Relaxed structures: ScInGa2O6

One point defect at a time was put into ScInGa2O6: O vacancy (site 2 of 2); Sc-on-In antisite. The perfect cell has 40 atoms. Its lattice was held, and the atoms relaxed.

A neutral O vacancy (site 2 of 2) in ScInGa2O6 (R3), 40-atom cell, relaxed in PBEsol (Quantum ESPRESSO):
39
Lattice="0 -5.9879 -4.6689 -5.1856 2.9939 -4.6689 5.1856 2.9939 -4.6689" pbc="T T T"
Sc -0.084 0.055 -11.992
O -0.893 -1.278 -10.488
O 1.525 -0.161 -10.475
O -0.697 1.388 -10.449
Ga -2.589 -1.484 -9.585
Ga 0.013 2.966 -9.574
Ga 2.596 -1.495 -9.501
Ga -0.007 -0.015 -9.089
O -1.811 -2.897 -8.252
O 3.349 -2.865 -8.265
O 0.986 -1.466 -8.272
O 3.438 -0.113 -8.292
O -1.598 3.021 -8.259
O -4.171 -1.468 -8.244
O -1.77 -0.157 -8.245
O 0.768 1.569 -8.215
O 0.803 4.347 -8.246
Sc 0.06 -3.011 -7.381
Sc 2.65 1.526 -7.449
Sc -2.579 1.472 -7.337
In -2.591 -1.546 -6.612
In 0.026 3.005 -6.594
In 2.378 -1.165 -6.239
O -0.881 -4.277 -5.826
O 1.536 -3.122 -5.816
O -0.646 -1.609 -5.825
O -3.452 0.208 -5.785
O 4.093 1.32 -5.818
O -1.029 1.36 -5.816
O 1.956 2.797 -5.816
O -3.24 2.878 -5.799
Ga -0.008 -0.02 -4.902
Ga 0.009 -3.021 -4.434
Ga -2.613 1.521 -4.396
Ga 2.671 1.56 -4.363
O 0.886 1.298 -3.654
O 0.749 -1.411 -3.554
O -1.552 0.073 -3.588
In 0.004 -0.022 -1.894

A neutral Sc-on-In antisite in ScInGa2O6 (R3), 40-atom cell, relaxed in PBEsol (Quantum ESPRESSO):
{"group": "R3", "cell": {"a": 10.371, "c": 14.007}, "sites": [["Ga", "3a", 0, 0, 0.3523], ["Ga", "3a", 0, 0, 0.6506], ["Ga", "9b", 0.0006, 0.4992, 0.352], ["Ga", "9b", 0.0021, 0.5019, 0.649], ["In", "9b", 0, 0.4999, 0.8625], ["O", "9b", 0.0055, 0.1539, 0.7478], ["O", "9b", 0.006, 0.6556, 0.7443], ["O", "9b", 0.0114, 0.1834, 0.0788], ["O", "9b", 0.0255, 0.3466, 0.5867], ["O", "9b", 0.0262, 0.8474, 0.5871], ["O", "9b", 0.1558, 0.1408, 0.2526], ["O", "9b", 0.1588, 0.6787, 0.5843], ["O", "9b", 0.1715, 0.4882, 0.0787], ["Sc", "3a", 0, 0, 0.1414], ["Sc", "3a", 0, 0, 0.8594], ["Sc", "9b", 0.1665, 0.8326, 0.475]]}
